Relaxed structures: Sc4Al3N7

One point defect at a time was put into Sc4Al3N7: N vacancy (site 3 of 7); Al vacancy (site 1 of 3); Sc vacancy (site 1 of 4). The perfect cell has 42 atoms. Its lattice was held, and the atoms relaxed.

Sc4Al3N7 (Cm), relaxed in r2SCAN+D3(BJ)-ATM:
{"group": "Cm", "cell": {"a": 10.097, "b": 3.048, "c": 9.177, "beta": 95.9}, "sites": [["Al", "2a", 0.144, 0, 0.5687], ["Al", "2a", 0.2863, 0, 0.1484], ["Al", "2a", 0.353, 0.5, 0.4247], ["N", "2a", 0.0015, 0.5, 0.4992], ["N", "2a", 0.0722, 0, 0.7775], ["N", "2a", 0.1523, 0.5, 0.079], ["N", "2a", 0.2237, 0, 0.3631], ["N", "2a", 0.277, 0.5, 0.6265], ["N", "2a", 0.3575, 0, 0.9346], ["N", "2a", 0.4174, 0.5, 0.2204], ["Sc", "2a", 0.0009, 0, 0.005], ["Sc", "2a", 0.0729, 0.5, 0.2925], ["Sc", "2a", 0.2147, 0.5, 0.8559], ["Sc", "2a", 0.4265, 0, 0.7045]]}

A neutral N vacancy (site 3 of 7) in Sc4Al3N7 (Cm), 42-atom cell, relaxed in r2SCAN:
41
Lattice="5.0632 -4.585 -0.0076 -5.0632 -4.585 0.0076 0.9343 0 -9.1539" pbc="T T T"
N 2.31 -7.642 -8.555
N 2.31 -4.585 -8.566
N 2.31 -1.528 -8.555
Sc -1.359 -4.585 -7.884
Sc 3.677 -6.113 -7.843
Sc 3.677 -3.057 -7.843
N -0.018 -6.112 -7.094
N 5.062 -4.585 -7.107
N -0.018 -3.058 -7.094
Sc 1.378 -7.607 -6.479
Sc 1.395 -4.585 -6.465
Sc 1.378 -1.563 -6.479
N 2.845 -6.118 -5.729
N 2.845 -3.052 -5.729
Al -0.857 -6.188 -5.177
Al 4.142 -4.585 -5.221
Al -0.857 -2.982 -5.177
N 0.472 -7.66 -4.565
N 0.406 -4.585 -4.594
N 0.472 -1.51 -4.565
Al 1.908 -6.127 -3.891
Al 1.908 -3.043 -3.891
Al -3.214 -4.585 -3.815
N -1.917 -6.1 -3.371
N -1.917 -3.07 -3.371
N 3.133 -4.585 -3.336
Sc -0.466 -7.646 -2.65
Sc -0.458 -4.585 -2.684
Sc -0.466 -1.524 -2.65
N 1.046 -6.12 -2.031
N -4.02 -4.585 -2.005
N 1.046 -3.05 -2.031
Al 2.299 -4.585 -1.359
Al -2.771 -6.118 -1.324
Al -2.771 -3.052 -1.324
N -1.483 -7.636 -0.733
N -1.486 -4.585 -0.733
N -1.483 -1.534 -0.733
Sc -0.001 -6.112 -0.049
Sc 5.046 -4.585 -0.018
Sc -0.001 -3.058 -0.049

A neutral N vacancy (site 3 of 7) in Sc4Al3N7 (Cm), 42-atom cell, relaxed in PBEsol:
41
Lattice="5.0409 -4.5682 -0.0119 -5.0409 -4.5682 0.0119 0.9379 0 -9.1211" pbc="T T T"
N 2.308 -7.615 -8.515
N 2.309 -4.568 -8.53
N 2.308 -1.522 -8.515
Sc -1.343 -4.568 -7.858
Sc 3.671 -6.091 -7.817
Sc 3.671 -3.046 -7.817
N -0.004 -6.089 -7.077
N 5.054 -4.568 -7.092
N -0.004 -3.048 -7.077
Sc 1.381 -7.575 -6.464
Sc 1.405 -4.568 -6.454
Sc 1.381 -1.561 -6.464
N 2.836 -6.097 -5.722
N 2.836 -3.039 -5.722
Al -0.85 -6.155 -5.162
Al 4.137 -4.568 -5.207
Al -0.85 -2.981 -5.162
N 0.421 -4.568 -4.573
N 0.479 -7.633 -4.549
N 0.479 -1.504 -4.549
Al 1.887 -6.1 -3.885
Al 1.887 -3.036 -3.885
Al -3.205 -4.568 -3.806
N -1.904 -6.078 -3.352
N -1.904 -3.059 -3.352
N 3.124 -4.568 -3.325
Sc -0.457 -4.568 -2.666
Sc -0.469 -7.618 -2.638
Sc -0.469 -1.518 -2.638
N 1.032 -6.097 -2.018
N -4.012 -4.568 -1.987
N 1.032 -3.039 -2.018
Al -2.76 -6.096 -1.316
Al 2.288 -4.568 -1.346
Al -2.76 -3.041 -1.316
N -1.471 -7.609 -0.723
N -1.473 -4.568 -0.721
N -1.471 -1.527 -0.723
Sc -0.003 -6.091 -0.047
Sc 5.022 -4.568 -0.02
Sc -0.003 -3.045 -0.047

A neutral N vacancy (site 3 of 7) in Sc4Al3N7 (Cm), 42-atom cell, relaxed in r2SCAN+D3(BJ)-ATM:
41
Lattice="5.0486 -4.5719 -0.0072 -5.0486 -4.5719 0.0072 0.9309 0 -9.1292" pbc="T T T"
N 2.303 -7.62 -8.532
N 2.302 -4.572 -8.543
N 2.303 -1.524 -8.532
Sc -1.356 -4.572 -7.861
Sc 3.667 -6.095 -7.821
Sc 3.667 -3.048 -7.821
N -0.018 -6.094 -7.074
N 5.049 -4.572 -7.087
N -0.018 -3.049 -7.074
Sc 1.378 -7.586 -6.462
Sc 1.378 -1.558 -6.462
Sc 1.394 -4.572 -6.45
N 2.838 -6.101 -5.714
N 2.838 -3.043 -5.714
Al -0.855 -6.168 -5.164
Al 4.132 -4.572 -5.205
Al -0.855 -2.976 -5.164
N 0.473 -7.639 -4.552
N 0.408 -4.572 -4.58
N 0.473 -1.505 -4.552
Al 1.899 -6.109 -3.882
Al 1.899 -3.035 -3.882
Al -3.207 -4.572 -3.808
N -1.912 -6.082 -3.363
N -1.912 -3.062 -3.363
N 3.123 -4.572 -3.327
Sc -0.458 -4.572 -2.674
Sc -0.467 -7.624 -2.643
Sc -0.467 -1.52 -2.643
N 1.042 -6.102 -2.025
N -4.01 -4.572 -1.999
N 1.042 -3.042 -2.025
Al 2.291 -4.572 -1.354
Al -2.765 -6.101 -1.321
Al -2.765 -3.043 -1.321
N -1.481 -7.614 -0.731
N -1.483 -4.572 -0.731
N -1.481 -1.529 -0.731
Sc -0.003 -6.095 -0.049
Sc 5.03 -4.572 -0.018
Sc -0.003 -3.049 -0.049

A neutral Al vacancy (site 1 of 3) in Sc4Al3N7 (Cm), 42-atom cell, spin-polarized, relaxed in r2SCAN:
41
Lattice="5.0632 -4.585 -0.0076 -5.0632 -4.585 0.0076 0.9343 0 -9.1539" pbc="T T T"
N 2.331 -7.647 -8.56
N 2.331 -1.523 -8.56
N 2.271 -4.585 -8.368
Sc 3.708 -6.114 -7.881
Sc 3.708 -3.056 -7.881
Sc -1.36 -4.585 -7.845
N -0.012 -6.113 -7.082
N 5.063 -4.585 -7.127
N -0.012 -3.057 -7.082
Sc 1.412 -7.636 -6.451
Sc 1.412 -1.534 -6.451
Sc 1.409 -4.585 -6.422
N 2.849 -6.132 -5.754
N 2.849 -3.038 -5.754
N -2.223 -4.585 -5.728
Al 4.15 -4.585 -5.253
Al -0.934 -6.119 -5.2
Al -0.934 -3.051 -5.2
N 0.451 -7.634 -4.568
N 0.451 -1.536 -4.568
N 0.441 -4.585 -4.547
Al 1.853 -6.116 -3.86
Al -3.192 -4.585 -3.866
Al 1.853 -3.054 -3.86
N 3.156 -4.585 -3.506
N -1.935 -6.107 -3.32
N -1.935 -3.063 -3.32
Sc -0.566 -7.682 -2.67
Sc -0.566 -1.488 -2.67
Sc -0.419 -4.585 -2.647
N 0.976 -6.228 -2.071
N 0.976 -2.942 -2.071
N -4.041 -4.585 -2.016
Al -2.755 -6.132 -1.355
Al -2.755 -3.038 -1.355
N -1.372 -7.513 -0.676
N -1.451 -4.585 -0.722
N -1.372 -1.657 -0.676
Sc 0.072 -6.08 -0.064
Sc 5.024 -4.585 -0.087
Sc 0.072 -3.09 -0.064

A neutral Al vacancy (site 1 of 3) in Sc4Al3N7 (Cm), 42-atom cell, spin-polarized, relaxed in PBEsol (doubtful):
41
Lattice="5.0409 -4.5682 -0.0119 -5.0409 -4.5682 0.0119 0.9379 0 -9.1211" pbc="T T T"
N 2.331 -7.618 -8.522
N 2.331 -1.519 -8.522
N 2.273 -4.568 -8.333
Sc 3.703 -6.09 -7.858
Sc 3.703 -3.047 -7.858
Sc -1.343 -4.568 -7.816
N 0 -6.09 -7.061
N 5.056 -4.568 -7.113
N 0 -3.046 -7.061
Sc 1.421 -7.608 -6.437
Sc 1.417 -4.568 -6.41
Sc 1.421 -1.529 -6.437
N 2.842 -6.107 -5.745
N -2.21 -4.568 -5.715
N 2.842 -3.029 -5.745
Al -0.918 -6.096 -5.179
Al 4.144 -4.568 -5.237
Al -0.918 -3.041 -5.179
N 0.456 -7.607 -4.555
N 0.456 -1.529 -4.555
N 0.441 -4.568 -4.534
Al -3.186 -4.568 -3.853
Al 1.835 -6.089 -3.844
Al 1.835 -3.047 -3.844
N 3.148 -4.568 -3.501
N -1.926 -6.085 -3.304
N -1.926 -3.052 -3.304
Sc -0.566 -7.65 -2.654
Sc -0.566 -1.486 -2.654
Sc -0.406 -4.568 -2.627
N 0.95 -6.204 -2.059
N 0.95 -2.933 -2.059
N -4.03 -4.568 -1.998
Al -2.749 -6.118 -1.344
Al -2.749 -3.018 -1.344
N -1.362 -7.494 -0.663
N -1.44 -4.568 -0.712
N -1.362 -1.643 -0.663
Sc 0.073 -6.059 -0.067
Sc 4.997 -4.568 -0.088
Sc 0.073 -3.078 -0.067

A neutral Al vacancy (site 1 of 3) in Sc4Al3N7 (Cm), 42-atom cell, spin-polarized, relaxed in r2SCAN+D3(BJ)-ATM:
41
Lattice="5.0486 -4.5719 -0.0072 -5.0486 -4.5719 0.0072 0.9309 0 -9.1292" pbc="T T T"
N 2.323 -7.625 -8.537
N 2.323 -1.519 -8.537
N 2.265 -4.572 -8.347
Sc 3.696 -6.096 -7.859
Sc 3.696 -3.048 -7.859
Sc -1.357 -4.572 -7.822
N -0.011 -6.095 -7.064
N 5.049 -4.572 -7.107
N -0.011 -3.049 -7.064
Sc 1.41 -7.615 -6.436
Sc 1.406 -4.572 -6.406
Sc 1.41 -1.529 -6.436
N 2.842 -6.114 -5.738
N -2.215 -4.572 -5.713
N 2.842 -3.03 -5.738
Al -0.929 -6.1 -5.185
Al 4.14 -4.572 -5.238
Al -0.929 -3.043 -5.185
N 0.451 -7.612 -4.555
N 0.451 -1.531 -4.555
N 0.44 -4.572 -4.535
Al 1.846 -6.099 -3.852
Al -3.186 -4.572 -3.858
Al 1.846 -3.045 -3.852
N 3.145 -4.572 -3.494
N -1.93 -6.089 -3.311
N -1.93 -3.054 -3.311
Sc -0.566 -7.66 -2.662
Sc -0.566 -1.483 -2.662
Sc -0.419 -4.572 -2.639
N 0.973 -6.208 -2.064
N 0.973 -2.936 -2.064
N -4.03 -4.572 -2.01
Al -2.748 -6.114 -1.351
Al -2.748 -3.03 -1.351
N -1.372 -7.493 -0.675
N -1.449 -4.572 -0.72
N -1.372 -1.65 -0.675
Sc 0.07 -6.062 -0.063
Sc 5.006 -4.572 -0.086
Sc 0.07 -3.082 -0.063

A neutral Sc vacancy (site 1 of 4) in Sc4Al3N7 (Cm), 42-atom cell, spin-polarized, relaxed in r2SCAN:
41
Lattice="5.0632 -4.585 -0.0076 -5.0632 -4.585 0.0076 0.9343 0 -9.1539" pbc="T T T"
N 2.321 -4.585 -8.565
N 2.38 -7.581 -8.542
N 2.38 -1.589 -8.542
Sc 3.755 -6.067 -7.872
Sc -1.416 -4.585 -7.877
Sc 3.755 -3.103 -7.872
N 0.007 -6.124 -7.127
N 0.007 -3.046 -7.127
N 4.996 -4.585 -6.937
Sc 1.411 -7.656 -6.491
Sc 1.407 -4.585 -6.461
Sc 1.411 -1.514 -6.491
N -2.224 -4.585 -5.76
N 2.831 -6.118 -5.728
N 2.831 -3.052 -5.728
Al -0.915 -6.135 -5.192
Al 4.119 -4.585 -5.178
Al -0.915 -3.035 -5.192
N 0.458 -7.612 -4.557
N 0.45 -4.585 -4.579
N 0.458 -1.558 -4.557
Al 1.881 -6.14 -3.888
Al -3.158 -4.585 -3.908
Al 1.881 -3.03 -3.888
N -1.9 -6.117 -3.372
N -1.9 -3.053 -3.372
N 3.136 -4.585 -3.32
Sc -0.471 -4.585 -2.679
Sc -0.446 -7.684 -2.595
Sc -0.446 -1.486 -2.595
N -3.95 -4.585 -2.107
N 1.016 -6.125 -2.024
N 1.016 -3.045 -2.024
Al -2.819 -6.057 -1.317
Al 2.34 -4.585 -1.325
Al -2.819 -3.113 -1.317
N -1.574 -7.563 -0.764
N -1.574 -1.607 -0.764
N -1.473 -4.585 -0.721
Sc -0.01 -6.168 -0.051
Sc -0.01 -3.002 -0.051

A neutral Sc vacancy (site 1 of 4) in Sc4Al3N7 (Cm), 42-atom cell, spin-polarized, relaxed in PBEsol (doubtful):
41
Lattice="5.0409 -4.5682 -0.0119 -5.0409 -4.5682 0.0119 0.9379 0 -9.1211" pbc="T T T"
N 2.372 -7.549 -8.498
N 2.318 -4.568 -8.528
N 2.372 -1.587 -8.498
Sc -1.409 -4.568 -7.85
Sc 3.742 -6.048 -7.847
Sc 3.742 -3.088 -7.847
N 0.016 -6.1 -7.107
N 0.016 -3.036 -7.107
N 4.98 -4.568 -6.921
Sc 1.417 -7.63 -6.482
Sc 1.417 -1.507 -6.482
Sc 1.413 -4.568 -6.447
N 2.818 -6.096 -5.719
N -2.21 -4.568 -5.748
N 2.818 -3.04 -5.719
Al -0.899 -6.112 -5.176
Al 4.115 -4.568 -5.163
Al -0.899 -3.024 -5.176
N 0.458 -4.568 -4.562
N 0.462 -7.584 -4.543
N 0.462 -1.552 -4.543
Al 1.866 -6.115 -3.88
Al -3.156 -4.568 -3.899
Al 1.866 -3.022 -3.88
N -1.885 -6.095 -3.353
N -1.885 -3.041 -3.353
N 3.129 -4.568 -3.308
Sc -0.474 -4.568 -2.666
Sc -0.443 -7.657 -2.581
Sc -0.443 -1.479 -2.581
N -3.94 -4.568 -2.092
N 1.005 -6.099 -2.01
N 1.005 -3.037 -2.01
Al -2.805 -6.04 -1.305
Al 2.33 -4.568 -1.318
Al -2.805 -3.097 -1.305
N -1.555 -7.535 -0.756
N -1.555 -1.602 -0.756
N -1.46 -4.568 -0.71
Sc -0.012 -6.148 -0.048
Sc -0.012 -2.989 -0.048

A neutral Sc vacancy (site 1 of 4) in Sc4Al3N7 (Cm), 42-atom cell, spin-polarized, relaxed in r2SCAN+D3(BJ)-ATM:
41
Lattice="5.0486 -4.5719 -0.0072 -5.0486 -4.5719 0.0072 0.9309 0 -9.1292" pbc="T T T"
N 2.369 -7.56 -8.518
N 2.312 -4.572 -8.542
N 2.369 -1.583 -8.518
Sc 3.743 -6.05 -7.851
Sc -1.415 -4.572 -7.856
Sc 3.743 -3.094 -7.851
N 0.006 -6.106 -7.106
N 0.006 -3.038 -7.106
N 4.981 -4.572 -6.918
Sc 1.408 -7.635 -6.477
Sc 1.408 -1.509 -6.477
Sc 1.405 -4.572 -6.446
N 2.823 -6.101 -5.713
N -2.216 -4.572 -5.744
N 2.823 -3.043 -5.713
Al -0.911 -6.117 -5.178
Al 4.11 -4.572 -5.162
Al -0.911 -3.027 -5.178
N 0.451 -4.572 -4.566
N 0.458 -7.59 -4.545
N 0.458 -1.553 -4.545
Al 1.873 -6.121 -3.879
Al -3.152 -4.572 -3.9
Al 1.873 -3.023 -3.879
N -1.895 -6.1 -3.362
N -1.895 -3.044 -3.362
N 3.127 -4.572 -3.312
Sc -0.471 -4.572 -2.671
Sc -0.445 -7.663 -2.586
Sc -0.445 -1.48 -2.586
N -3.94 -4.572 -2.1
N 1.013 -6.106 -2.018
N 1.013 -3.038 -2.018
Al -2.811 -6.041 -1.314
Al 2.332 -4.572 -1.322
Al -2.811 -3.103 -1.314
N -1.568 -7.543 -0.762
N -1.568 -1.601 -0.762
N -1.47 -4.572 -0.719
Sc -0.011 -6.152 -0.051
Sc -0.011 -2.992 -0.051
